Relaxed structures: Hf4ZnGaN2

In Hf4ZnGaN2, every N atom was replaced by C or O. Each began in the structure of Hf4ZnGaN2, and the atoms and the lattice relaxed within its symmetry.

Hf4ZnGaN2 (P-6m2), relaxed in PBEsol (our DFT code):
{"group": "P-6m2", "cell": {"a": 3.195, "c": 13.729}, "sites": [["Ga", "1d", "1/3", "2/3", 0.5], ["Hf", "2g", 0, 0, 0.3403], ["Hf", "2h", "1/3", "2/3", 0.1598], ["N", "2i", "2/3", "1/3", 0.2492], ["Zn", "1a", 0, 0, 0]]}

Hf4ZnGaN2 (P-6m2), relaxed in rVV10 (VASP):
{"group": "P-6m2", "cell": {"a": 3.246, "c": 13.952}, "sites": [["Ga", "1d", "1/3", "2/3", 0.5], ["Hf", "2g", 0, 0, 0.3409], ["Hf", "2h", "1/3", "2/3", 0.1593], ["N", "2i", "2/3", "1/3", 0.249], ["Zn", "1a", 0, 0, 0]]}

Hf4ZnGaN2 (P-6m2), relaxed in SOGGA11 (VASP):
{"group": "P-6m2", "cell": {"a": 3.238, "c": 14.029}, "sites": [["Ga", "1d", "1/3", "2/3", 0.5], ["Hf", "2g", 0, 0, 0.3391], ["Hf", "2h", "1/3", "2/3", 0.1629], ["N", "2i", "2/3", "1/3", 0.2501], ["Zn", "1a", 0, 0, 0]]}

Hf4ZnGaN2 (P-6m2), relaxed in TPSS (VASP):
{"group": "P-6m2", "cell": {"a": 3.208, "c": 13.821}, "sites": [["Ga", "1d", "1/3", "2/3", 0.5], ["Hf", "2g", 0, 0, 0.3408], ["Hf", "2h", "1/3", "2/3", 0.1596], ["N", "2i", "2/3", "1/3", 0.2493], ["Zn", "1a", 0, 0, 0]]}

Hf4ZnGaN2 (P-6m2), relaxed in WC (SIESTA):
{"group": "P-6m2", "cell": {"a": 3.192, "c": 13.775}, "sites": [["Ga", "1d", "1/3", "2/3", 0.5], ["Hf", "2g", 0, 0, 0.3403], ["Hf", "2h", "1/3", "2/3", 0.1594], ["N", "2i", "2/3", "1/3", 0.2491], ["Zn", "1a", 0, 0, 0]]}

Hf4ZnGaC2 (P-6m2), relaxed in rVV10 (VASP):
{"group": "P-6m2", "cell": {"a": 3.296, "c": 14.191}, "sites": [["C", "2i", "2/3", "1/3", 0.2516], ["Ga", "1d", "1/3", "2/3", 0.5], ["Hf", "2g", 0, 0, 0.3404], ["Hf", "2h", "1/3", "2/3", 0.1619], ["Zn", "1a", 0, 0, 0]]}

Hf4ZnGaC2 (P-6m2), relaxed in SOGGA11 (VASP):
{"group": "P-6m2", "cell": {"a": 3.31, "c": 14.337}, "sites": [["C", "2i", "2/3", "1/3", 0.2527], ["Ga", "1d", "1/3", "2/3", 0.5], ["Hf", "2g", 0, 0, 0.3398], ["Hf", "2h", "1/3", "2/3", 0.1646], ["Zn", "1a", 0, 0, 0]]}

Hf4ZnGaC2 (P-6m2), relaxed in TPSS (VASP):
{"group": "P-6m2", "cell": {"a": 3.261, "c": 14.078}, "sites": [["C", "2i", "2/3", "1/3", 0.2517], ["Ga", "1d", "1/3", "2/3", 0.5], ["Hf", "2g", 0, 0, 0.3407], ["Hf", "2h", "1/3", "2/3", 0.162], ["Zn", "1a", 0, 0, 0]]}

Hf4ZnGaC2 (P-6m2), relaxed in HSE06 (our DFT code):
{"group": "P-6m2", "cell": {"a": 3.27, "c": 14.215}, "sites": [["C", "2i", "2/3", "1/3", 0.2529], ["Ga", "1d", "1/3", "2/3", 0.5], ["Hf", "2g", 0, 0, 0.3404], ["Hf", "2h", "1/3", "2/3", 0.1645], ["Zn", "1a", 0, 0, 0]]}

Hf4ZnGaC2 (P-6m2), relaxed in WC (SIESTA):
{"group": "P-6m2", "cell": {"a": 3.245, "c": 14.009}, "sites": [["C", "2i", "2/3", "1/3", 0.2512], ["Ga", "1d", "1/3", "2/3", 0.5], ["Hf", "2g", 0, 0, 0.3401], ["Hf", "2h", "1/3", "2/3", 0.1614], ["Zn", "1a", 0, 0, 0]]}

Hf4ZnGaO2 (P-6m2), unstable to distortion according to a learned potential, relaxed in SOGGA11 (VASP):
{"group": "P-6m2", "cell": {"a": 3.241, "c": 13.97}, "sites": [["Ga", "1d", "1/3", "2/3", 0.5], ["Hf", "2g", 0, 0, 0.3417], ["Hf", "2h", "1/3", "2/3", 0.161], ["O", "2i", "2/3", "1/3", 0.2497], ["Zn", "1a", 0, 0, 0]]}
